Relaxed structures: HfTiTe4

In HfTiTe4 at 1.5 GPa, every Hf atom was replaced by Zr or Sn. Each began in the structure of HfTiTe4, and the atoms and the lattice relaxed at 1.5 GPa within its symmetry.

HfTiTe4 (P2/m), at 1.5 GPa, relaxed in BEEF-vdW (VASP):
{"group": "P2/m", "cell": {"a": 6.663, "b": 3.844, "c": 6.694, "beta": 90.18}, "sites": [["Hf", "1a", 0, 0, 0], ["Te", "2m", 0.2593, 0, 0.3415], ["Te", "2n", 0.2674, 0.5, 0.8259], ["Ti", "1f", 0, 0.5, 0.5]]}

HfTiTe4 (P2/m), at 1.5 GPa, relaxed in LDA (VASP):
{"group": "P2/m", "cell": {"a": 6.324, "b": 3.716, "c": 6.464, "beta": 90.14}, "sites": [["Hf", "1a", 0, 0, 0], ["Te", "2m", 0.2721, 0, 0.342], ["Te", "2n", 0.2809, 0.5, 0.825], ["Ti", "1f", 0, 0.5, 0.5]]}

HfTiTe4 (P2/m), at 1.5 GPa, relaxed in optB88-vdW (CP2K):
{"group": "P2/m", "cell": {"a": 6.601, "b": 3.881, "c": 6.738, "beta": 90.09}, "sites": [["Hf", "1a", 0, 0, 0], ["Te", "2m", 0.2586, 0, 0.3412], ["Te", "2n", 0.267, 0.5, 0.8262], ["Ti", "1f", 0, 0.5, 0.5]]}

ZrTiTe4 (P2/m), at 1.5 GPa, relaxed in r2SCAN+D3(BJ) (our DFT code):
{"group": "P2/m", "cell": {"a": 6.466, "b": 3.837, "c": 6.676, "beta": 90.11}, "sites": [["Te", "2m", 0.2633, 0, 0.344], ["Te", "2n", 0.2735, 0.5, 0.8231], ["Ti", "1f", 0, 0.5, 0.5], ["Zr", "1a", 0, 0, 0]]}

ZrTiTe4 (P2/m), at 1.5 GPa, relaxed in rVV10 (our DFT code):
{"group": "P2/m", "cell": {"a": 6.539, "b": 3.873, "c": 6.745, "beta": 90.16}, "sites": [["Te", "2m", 0.265, 0, 0.3438], ["Te", "2n", 0.2754, 0.5, 0.8235], ["Ti", "1f", 0, 0.5, 0.5], ["Zr", "1a", 0, 0, 0]]}

ZrTiTe4 (P2/m), at 1.5 GPa, relaxed in HSE06+D3(BJ) (our DFT code):
{"group": "P2/m", "cell": {"a": 6.252, "b": 3.734, "c": 6.489, "beta": 90.05}, "sites": [["Te", "2m", 0.2739, 0, 0.3441], ["Te", "2n", 0.2852, 0.5, 0.8227], ["Ti", "1f", 0, 0.5, 0.5], ["Zr", "1a", 0, 0, 0]]}

ZrTiTe4 (P2/m), at 1.5 GPa, relaxed in optB88-vdW (CP2K):
{"group": "P2/m", "cell": {"a": 6.598, "b": 3.882, "c": 6.75, "beta": 90.11}, "sites": [["Te", "2m", 0.2601, 0, 0.3437], ["Te", "2n", 0.2707, 0.5, 0.8236], ["Ti", "1f", 0, 0.5, 0.5], ["Zr", "1a", 0, 0, 0]]}

SnTiTe4 (P2/m), at 1.5 GPa, relaxed in r2SCAN+D3(BJ) (our DFT code):
{"group": "P2/m", "cell": {"a": 6.258, "b": 3.851, "c": 7.186, "beta": 91.82}, "sites": [["Sn", "1a", 0, 0, 0], ["Te", "2m", 0.2618, 0, 0.3507], ["Te", "2n", 0.2701, 0.5, 0.8111], ["Ti", "1f", 0, 0.5, 0.5]]}

SnTiTe4 (P2/m), at 1.5 GPa, relaxed in rVV10 (our DFT code):
{"group": "P2/m", "cell": {"a": 6.236, "b": 3.909, "c": 7.4, "beta": 93.32}, "sites": [["Sn", "1a", 0, 0, 0], ["Te", "2m", 0.2642, 0, 0.3578], ["Te", "2n", 0.2781, 0.5, 0.8081], ["Ti", "1f", 0, 0.5, 0.5]]}

SnTiTe4 (P2/m), at 1.5 GPa, relaxed in BEEF-vdW (VASP):
{"group": "P2/m", "cell": {"a": 6.366, "b": 3.892, "c": 7.343, "beta": 92.83}, "sites": [["Sn", "1a", 0, 0, 0], ["Te", "2m", 0.259, 0, 0.3561], ["Te", "2n", 0.2709, 0.5, 0.8077], ["Ti", "1f", 0, 0.5, 0.5]]}

SnTiTe4 (P2/m), at 1.5 GPa, relaxed in LDA (VASP):
{"group": "P2/m", "cell": {"a": 6.008, "b": 3.762, "c": 7.205, "beta": 93.13}, "sites": [["Sn", "1a", 0, 0, 0], ["Te", "2m", 0.2702, 0, 0.3562], ["Te", "2n", 0.2827, 0.5, 0.806], ["Ti", "1f", 0, 0.5, 0.5]]}

SnTiTe4 (P2/m), at 1.5 GPa, relaxed in HSE06+D3(BJ) (our DFT code):
{"group": "P2/m", "cell": {"a": 6.107, "b": 3.742, "c": 7.057, "beta": 92.23}, "sites": [["Sn", "1a", 0, 0, 0], ["Te", "2m", 0.2701, 0, 0.3508], ["Te", "2n", 0.2779, 0.5, 0.8109], ["Ti", "1f", 0, 0.5, 0.5]]}

SnTiTe4 (P2/m), at 1.5 GPa, relaxed in optB88-vdW (CP2K):
{"group": "P2/m", "cell": {"a": 6.294, "b": 3.935, "c": 7.383, "beta": 92.89}, "sites": [["Sn", "1a", 0, 0, 0], ["Te", "2m", 0.2599, 0, 0.3581], ["Te", "2n", 0.2741, 0.5, 0.8064], ["Ti", "1f", 0, 0.5, 0.5]]}
